Relaxed structures: Cs2Li3GaO4

In Cs2Li3GaO4, one Li atom in 12 (site 2 of 2) was replaced by Na, Mn or Ni. All runs used one cell of 40 atoms, in which the atoms and the lattice relaxed.

Cs2Li3GaO4 (started in Ibam), relaxed in SG4 (VASP):
{"group": "C2/c", "cell": {"a": 12.739, "b": 9.977, "c": 5.016, "beta": 113.18}, "sites": [["Cs", "8f", 0.25, 0.1226, 0.2605], ["Ga", "4e", 0, 0.25, 0.75], ["Li", "4e", 0, 0.0094, 0.25], ["Li", "4e", 0, 0.25, 0.25], ["Li", "4e", 0, 0.4906, 0.25], ["O", "8f", 0.075, 0.3682, 0.0585], ["O", "8f", 0.075, 0.1318, 0.5915]]}

Cs2Li3GaO4 (Ibam), relaxed in r2SCAN+rVV10 (our DFT code):
{"group": "Ibam", "cell": {"a": 4.997, "b": 9.939, "c": 11.737}, "sites": [["Cs", "8j", 0.2387, 0.1278, 0.5], ["Ga", "4b", 0, 0.5, 0.25], ["Li", "4a", 0, 0, 0.25], ["Li", "8g", 0, 0.2402, 0.25], ["O", "16k", 0.2336, 0.3819, 0.3243]]}

Na substituting for Li (site 2 of 2) in Cs2Li3GaO4 (Ibam), 1 in 12, relaxed in r2SCAN (our DFT code):
40
Lattice="2.5233 5.0521 5.9426 2.5233 -5.0521 5.9426 10.1066 0 -0.0057" pbc="T T T"
O 3.694 -1.186 2.103
O 8.8 -1.048 2.065
O 1.363 1.179 2.1
O 6.398 1.237 2.094
Li 4.975 -2.428 2.944
Li 10.182 -2.428 2.991
Ga 2.525 -0.006 2.971
Li 5.048 0.033 2.974
Li 10.109 0.033 2.962
Ga 7.578 0.071 2.968
Li 5.044 2.432 2.984
Li 10.113 2.432 2.951
O 11.462 -1.186 3.832
O 3.687 1.179 3.841
O 8.759 1.237 3.841
O 6.356 -1.048 3.871
Cs 11.423 -3.74 5.941
Cs 3.874 -1.282 5.937
Cs 6.256 1.312 5.937
Cs 11.324 1.253 5.886
Cs 3.699 3.771 5.947
Cs 8.81 3.769 5.918
Cs 6.356 -3.799 5.992
Cs 8.87 -1.283 5.96
O 8.663 1.079 7.924
O 11.46 -1.181 8.036
O 6.374 -1.225 8.063
O 3.693 1.184 8.063
Li 5.048 -2.448 8.913
Li 10.102 -2.424 8.91
Li 10.102 -0.078 8.91
Li 5.048 -0.019 8.913
Ga 7.546 -0.033 8.901
Ga 12.657 -0.033 8.92
Li 5.048 2.421 8.913
Na 10.102 2.397 8.91
O 8.743 -1.181 9.784
O 13.829 -1.225 9.757
O 6.403 1.184 9.764
O 11.54 1.079 9.897

Na substituting for Li (site 2 of 2) in Cs2Li3GaO4 (Ibam), 1 in 12, relaxed in PBEsol (our DFT code):
40
Lattice="2.5119 5.0326 5.8694 2.5119 -5.0326 5.8694 10.0649 0 -0.0074" pbc="T T T"
O 8.769 -1.046 2.016
O 6.365 1.238 2.049
O 3.684 -1.185 2.058
O 1.354 1.181 2.054
Li 4.955 -2.418 2.908
Ga 2.514 -0.006 2.934
Li 5.025 0.033 2.936
Li 10.068 0.033 2.924
Ga 7.547 0.072 2.93
Li 5.022 2.422 2.948
Li 10.071 2.422 2.912
Li 10.138 -2.418 2.952
O 11.409 -1.185 3.802
O 6.324 -1.046 3.844
O 3.675 1.181 3.814
O 8.728 1.238 3.811
Cs 11.275 1.24 5.804
Cs 8.78 3.754 5.84
Cs 6.33 -3.792 5.925
Cs 11.374 -3.72 5.868
Cs 3.865 -1.278 5.863
Cs 8.825 -1.278 5.889
Cs 6.231 1.313 5.861
Cs 3.675 3.754 5.874
O 8.627 1.077 7.801
O 6.341 -1.227 7.944
O 11.406 -1.182 7.916
O 3.681 1.185 7.944
Li 5.026 -2.438 8.803
Li 10.058 -2.413 8.799
Li 10.058 -0.077 8.799
Li 5.026 -0.018 8.803
Ga 7.513 -0.034 8.792
Ga 12.604 -0.034 8.807
Li 5.026 2.411 8.803
Na 10.058 2.388 8.799
O 8.711 -1.182 9.683
O 13.775 -1.227 9.655
O 6.371 1.185 9.662
O 11.49 1.077 9.797

Na substituting for Li (site 2 of 2) in Cs2Li3GaO4 (Ibam), 1 in 12, relaxed in SG4 (VASP):
40
Lattice="2.5185 5.0469 5.8783 2.5185 -5.0469 5.8783 10.0928 0 -0.008" pbc="T T T"
O 8.792 -1.047 2.021
O 3.693 -1.189 2.064
O 1.358 1.184 2.06
O 6.383 1.242 2.053
Li 4.97 -2.425 2.912
Ga 2.521 -0.006 2.938
Li 5.039 0.034 2.94
Li 10.095 0.034 2.928
Ga 7.567 0.073 2.934
Li 10.099 2.429 2.916
Li 10.165 -2.425 2.956
Li 5.035 2.429 2.953
O 11.441 -1.189 3.805
O 6.342 -1.047 3.848
O 3.684 1.184 3.816
O 8.751 1.242 3.815
Cs 11.306 1.237 5.812
Cs 8.81 3.765 5.849
Cs 6.347 -3.81 5.934
Cs 11.405 -3.726 5.877
Cs 3.88 -1.281 5.872
Cs 8.843 -1.282 5.898
Cs 6.248 1.321 5.869
Cs 3.68 3.766 5.882
O 8.65 1.079 7.815
O 11.439 -1.185 7.93
O 6.36 -1.23 7.958
O 3.689 1.187 7.959
Li 5.039 -2.445 8.816
Li 10.086 -2.419 8.812
Li 10.086 -0.076 8.812
Li 5.039 -0.018 8.816
Ga 7.533 -0.034 8.804
Ga 12.638 -0.034 8.821
Li 5.039 2.417 8.816
Na 10.086 2.396 8.812
O 8.733 -1.185 9.695
O 13.812 -1.23 9.666
O 6.389 1.187 9.674
O 11.522 1.079 9.81

Na substituting for Li (site 2 of 2) in Cs2Li3GaO4 (Ibam), 1 in 12, relaxed in r2SCAN+rVV10 (our DFT code):
40
Lattice="2.5092 5.0264 5.8832 2.5092 -5.0264 5.8832 10.0541 0 -0.0075" pbc="T T T"
O 8.758 -1.046 2.033
O 3.678 -1.182 2.072
O 1.352 1.179 2.069
O 6.36 1.234 2.063
Li 4.951 -2.415 2.915
Ga 2.511 -0.005 2.941
Li 5.02 0.033 2.942
Li 10.057 0.033 2.932
Ga 7.538 0.07 2.937
Li 10.06 2.418 2.92
Li 10.126 -2.415 2.959
Li 5.017 2.418 2.954
O 11.398 -1.182 3.802
O 6.318 -1.046 3.841
O 3.671 1.179 3.812
O 8.716 1.234 3.811
Cs 11.258 1.24 5.824
Cs 6.328 -3.787 5.933
Cs 11.365 -3.709 5.882
Cs 3.864 -1.279 5.878
Cs 8.814 -1.282 5.899
Cs 6.221 1.317 5.875
Cs 3.668 3.747 5.887
Cs 8.772 3.745 5.858
O 8.619 1.076 7.835
O 11.395 -1.18 7.945
O 6.336 -1.223 7.971
O 3.676 1.181 7.972
Li 5.021 -2.434 8.824
Li 10.048 -2.408 8.82
Li 10.048 -0.075 8.82
Li 5.021 -0.018 8.824
Ga 7.505 -0.033 8.813
Ga 12.59 -0.033 8.828
Li 5.021 2.407 8.824
Na 10.048 2.385 8.82
O 8.7 -1.18 9.696
O 13.759 -1.223 9.669
O 6.365 1.181 9.676
O 11.477 1.076 9.806

Mn substituting for Li (site 2 of 2) in Cs2Li3GaO4 (Ibam), 1 in 12, spin-polarized, relaxed in r2SCAN (our DFT code):
40
Lattice="2.4776 5.0637 5.9646 2.4776 -5.0637 5.9646 10.1217 0 -0.0897" pbc="T T T"
O 6.394 1.266 2.028
O 3.655 -1.219 2.093
O 8.777 -1.089 2.138
O 1.311 1.169 2.142
Li 10.178 -2.431 2.897
Li 5.027 0.025 2.89
Ga 7.565 0.119 2.926
Li 10.105 2.443 2.895
Li 4.952 -2.431 2.955
Ga 2.504 -0.022 2.971
Li 10.102 0.025 2.963
Li 5.025 2.443 2.958
O 6.352 -1.089 3.715
O 11.474 -1.219 3.76
O 3.697 1.169 3.8
O 8.736 1.266 3.824
Cs 11.296 1.105 5.789
Cs 11.391 -3.586 5.877
Cs 3.986 -1.278 5.925
Cs 6.216 1.478 5.94
Cs 8.947 3.771 5.864
Cs 6.311 -3.959 6.029
Cs 8.66 -1.293 5.953
Cs 3.499 3.786 5.981
O 11.397 -1.206 7.986
O 8.621 1.139 8.048
O 3.649 1.18 8.049
O 6.319 -1.2 8.088
Ga 12.608 -0.026 8.803
Li 4.982 -2.461 8.936
Li 10.042 -2.419 8.891
Li 10.042 -0.112 8.891
Li 4.982 -0.008 8.936
Li 4.982 2.418 8.936
Mn 10.042 2.36 8.891
Ga 7.476 -0.026 8.979
O 13.766 -1.2 9.693
O 11.464 1.139 9.733
O 8.688 -1.206 9.796
O 6.314 1.18 9.823

Mn substituting for Li (site 2 of 2) in Cs2Li3GaO4 (Ibam), 1 in 12, spin-polarized, relaxed in PBEsol (our DFT code):
40
Lattice="2.4736 5.0383 5.8917 2.4736 -5.0383 5.8917 10.0718 0 -0.0746" pbc="T T T"
O 6.358 1.258 1.994
O 3.649 -1.218 2.051
O 8.733 -1.115 2.103
O 1.303 1.168 2.093
Li 4.939 -2.422 2.922
Li 10.124 -2.422 2.877
Ga 2.496 -0.021 2.937
Li 5.008 0.019 2.857
Li 10.055 0.019 2.942
Ga 7.532 0.114 2.899
Li 5.002 2.429 2.928
Li 10.062 2.429 2.871
O 11.415 -1.218 3.748
O 6.331 -1.115 3.696
O 3.688 1.168 3.78
O 8.706 1.258 3.805
Cs 11.242 1.085 5.748
Cs 11.346 -3.546 5.814
Cs 8.93 3.749 5.801
Cs 6.295 -3.953 5.942
Cs 3.994 -1.268 5.858
Cs 8.607 -1.289 5.889
Cs 6.191 1.492 5.877
Cs 3.471 3.77 5.907
O 11.349 -1.207 7.879
O 8.618 1.148 7.94
O 3.645 1.184 7.935
O 6.298 -1.195 7.971
Ga 12.553 -0.022 8.709
Li 4.969 -2.449 8.828
Li 10.005 -2.405 8.791
Li 10.005 -0.103 8.791
Li 4.969 -0.004 8.828
Li 4.969 2.411 8.828
Mn 10.005 2.362 8.791
Ga 7.457 -0.022 8.873
O 13.712 -1.195 9.611
O 11.393 1.148 9.642
O 8.662 -1.207 9.703
O 6.294 1.184 9.721

Mn substituting for Li (site 2 of 2) in Cs2Li3GaO4 (Ibam), 1 in 12, spin-polarized, relaxed in r2SCAN+rVV10 (our DFT code):
40
Lattice="2.4706 5.0345 5.8975 2.4706 -5.0345 5.8975 10.0629 0 -0.0762" pbc="T T T"
O 6.357 1.26 2.002
O 3.643 -1.211 2.062
O 8.736 -1.083 2.107
O 1.304 1.171 2.105
Li 4.929 -2.411 2.931
Li 10.12 -2.411 2.871
Ga 2.493 -0.016 2.939
Li 5.001 0.029 2.861
Li 10.048 0.029 2.941
Ga 7.525 0.114 2.901
Li 5.001 2.429 2.93
Li 10.048 2.429 2.872
O 11.406 -1.211 3.74
O 6.313 -1.083 3.695
O 3.682 1.171 3.773
O 8.692 1.26 3.801
Cs 11.233 1.15 5.731
Cs 11.337 -3.618 5.821
Cs 8.849 3.743 5.822
Cs 3.924 -1.279 5.863
Cs 8.67 -1.292 5.877
Cs 6.183 1.417 5.878
Cs 3.533 3.755 5.913
Cs 6.287 -3.885 5.968
O 11.339 -1.201 7.896
O 8.584 1.131 7.934
O 6.291 -1.195 7.988
O 3.64 1.18 7.951
Ga 12.543 -0.024 8.719
Li 4.964 -2.439 8.837
Li 9.995 -2.406 8.799
Li 9.995 -0.119 8.799
Li 4.964 -0.007 8.837
Mn 9.995 2.326 8.799
Li 4.964 2.406 8.837
Ga 7.447 -0.024 8.879
O 13.699 -1.195 9.609
O 8.652 -1.201 9.701
O 11.406 1.131 9.664
O 6.287 1.18 9.722

Ni substituting for Li (site 2 of 2) in Cs2Li3GaO4 (Ibam), 1 in 12, spin-polarized, relaxed in r2SCAN (our DFT code):
40
Lattice="2.5166 5.0321 5.9107 2.5166 -5.0321 5.9107 10.0864 0 -0.0084" pbc="T T T"
O 6.406 1.232 2.046
O 3.67 -1.196 2.065
O 1.331 1.172 2.114
O 8.793 -1.117 2.181
Li 5.015 -2.423 2.933
Li 5.026 0.018 2.88
Li 5.037 2.419 2.945
Li 10.11 -2.423 2.967
Ga 2.519 -0.01 2.954
Li 10.099 0.018 3.02
Ga 7.562 0.076 2.95
Li 10.087 2.419 2.955
O 6.331 -1.117 3.719
O 11.455 -1.196 3.836
O 3.707 1.172 3.795
O 8.719 1.232 3.854
Cs 6.362 -3.795 5.883
Cs 11.406 -3.694 5.898
Cs 3.885 -1.279 5.888
Cs 8.815 -1.297 5.884
Cs 11.279 1.237 5.928
Cs 6.235 1.339 5.913
Cs 8.827 3.735 5.927
Cs 3.669 3.753 5.932
O 6.372 -1.196 8.005
O 11.434 -1.194 7.977
O 8.691 1.138 7.997
O 3.698 1.175 7.99
Ga 12.624 -0.028 8.831
Li 5.036 -2.439 8.865
Li 10.079 -2.392 8.861
Li 5.036 -0.01 8.865
Ga 7.534 -0.028 8.891
Li 10.079 -0.03 8.861
Li 5.036 2.411 8.865
Ni 10.079 2.394 8.861
O 8.724 -1.194 9.745
O 13.786 -1.196 9.716
O 11.466 1.138 9.725
O 6.374 1.175 9.74

Ni substituting for Li (site 2 of 2) in Cs2Li3GaO4 (Ibam), 1 in 12, spin-polarized, relaxed in PBEsol (our DFT code):
40
Lattice="2.5157 5.0087 5.84 2.5157 -5.0087 5.84 10.0408 0 0.0096" pbc="T T T"
O 3.664 -1.197 2.024
O 6.377 1.228 2.013
O 1.325 1.171 2.071
O 8.758 -1.13 2.152
Li 5.008 0.016 2.846
Li 5.003 -2.416 2.902
Li 10.063 -2.416 2.95
Ga 2.513 -0.01 2.921
Ga 7.533 0.075 2.926
Li 5.019 2.408 2.917
Li 10.048 2.408 2.935
Li 10.058 0.016 3.006
O 6.309 -1.13 3.7
O 11.402 -1.197 3.828
O 3.701 1.171 3.771
O 8.69 1.228 3.839
Cs 6.351 -3.779 5.81
Cs 11.371 -3.676 5.841
Cs 3.88 -1.275 5.819
Cs 8.785 -1.298 5.821
Cs 11.232 1.23 5.881
Cs 6.212 1.333 5.851
Cs 3.661 3.733 5.864
Cs 8.798 3.71 5.871
O 6.357 -1.193 7.893
O 11.394 -1.193 7.876
O 8.683 1.149 7.895
O 3.701 1.177 7.876
Ga 12.58 -0.025 8.741
Li 5.029 -2.427 8.761
Li 10.049 -2.377 8.766
Li 5.029 -0.009 8.761
Ga 7.518 -0.025 8.791
Li 10.049 -0.02 8.766
Li 5.029 2.403 8.761
Ni 10.049 2.395 8.766
O 13.741 -1.193 9.639
O 11.416 1.149 9.636
O 6.356 1.177 9.646
O 8.704 -1.193 9.656

Ni substituting for Li (site 2 of 2) in Cs2Li3GaO4 (Ibam), 1 in 12, spin-polarized, relaxed in r2SCAN+rVV10 (our DFT code):
40
Lattice="2.5083 5.007 5.8546 2.5083 -5.007 5.8546 10.0364 0 -0.0012" pbc="T T T"
O 3.659 -1.193 2.039
O 6.371 1.228 2.024
O 1.325 1.171 2.083
O 8.756 -1.113 2.151
Li 4.991 -2.41 2.908
Li 10.063 -2.41 2.945
Ga 2.509 -0.009 2.927
Li 5.003 0.021 2.856
Ga 7.527 0.075 2.927
Li 5.014 2.406 2.923
Li 10.04 2.406 2.93
Li 10.051 0.021 2.997
O 6.298 -1.113 3.702
O 11.395 -1.193 3.814
O 3.692 1.171 3.771
O 8.683 1.228 3.829
Cs 6.339 -3.774 5.835
Cs 11.357 -3.677 5.848
Cs 3.873 -1.278 5.833
Cs 8.779 -1.294 5.834
Cs 11.223 1.233 5.872
Cs 6.205 1.33 5.86
Cs 3.653 3.729 5.876
Cs 8.783 3.713 5.874
O 6.344 -1.194 7.923
O 11.38 -1.19 7.898
O 8.656 1.134 7.91
O 3.689 1.174 7.906
Li 5.017 -2.424 8.782
Li 10.035 -2.379 8.781
Li 5.017 -0.01 8.782
Ga 7.502 -0.027 8.809
Li 10.035 -0.031 8.781
Ga 12.568 -0.027 8.753
Li 5.017 2.4 8.782
Ni 10.035 2.38 8.781
O 13.727 -1.194 9.639
O 8.69 -1.19 9.664
O 11.414 1.134 9.652
O 6.345 1.174 9.657
